Relaxed structures: TiCoCu

Superlattices of TiCoCu and TiRhCu were built with (001) interfaces. Each has n planes of Co and then n of Rh, and n was varied. Indices refer to the conventional cell of the ordered crystal (Cmcm). Each stands free: its atoms and lattice relaxed, so the two kinds of layer share one in-plane lattice. The two pure crystals are given unstrained, in the same structure.

TiCoCu (Cmcm), relaxed in r2SCAN (VASP):
{"group": "Cmcm", "cell": {"a": 3.014, "b": 12.56, "c": 3.928}, "sites": [["Co", "4c", 0, 0.4272, 0.75], ["Cu", "4c", 0, 0.24, 0.25], ["Ti", "4c", 0, 0.0888, 0.75]]}

Ti2CoRhCu2 (Amm2), 1 + 1 superlattice, relaxed in PBEsol (GPAW):
{"group": "Amm2", "cell": {"a": 3.916, "b": 3.173, "c": 12.475}, "sites": [["Co", "2a", 0, 0, 0.4228], ["Cu", "2a", 0, 0, 0.7573], ["Cu", "2b", 0.5, 0, 0.2472], ["Rh", "2b", 0.5, 0, 0.5772], ["Ti", "2a", 0, 0, 0.0886], ["Ti", "2b", 0.5, 0, 0.9068]]}

Ti2CoRhCu2 (C2/m), 2 + 2 superlattice, relaxed in PBEsol (GPAW):
{"group": "C2/m", "cell": {"a": 12.505, "b": 3.173, "c": 7.789, "beta": 90.01}, "sites": [["Co", "4i", 0.0748, 0.5, 0.8776], ["Cu", "4i", 0.2427, 0, 0.8753], ["Cu", "4i", 0.2483, 0, 0.3748], ["Rh", "4i", 0.0798, 0.5, 0.3726], ["Ti", "4i", 0.0906, 0, 0.6365], ["Ti", "4i", 0.0908, 0, 0.1141]]}

TiRhCu (Cmcm), relaxed in PBEsol (GPAW):
{"group": "Cmcm", "cell": {"a": 3.312, "b": 12.49, "c": 3.923}, "sites": [["Cu", "4c", 0, 0.2484, 0.25], ["Rh", "4c", 0, 0.4192, 0.75], ["Ti", "4c", 0, 0.0933, 0.75]]}
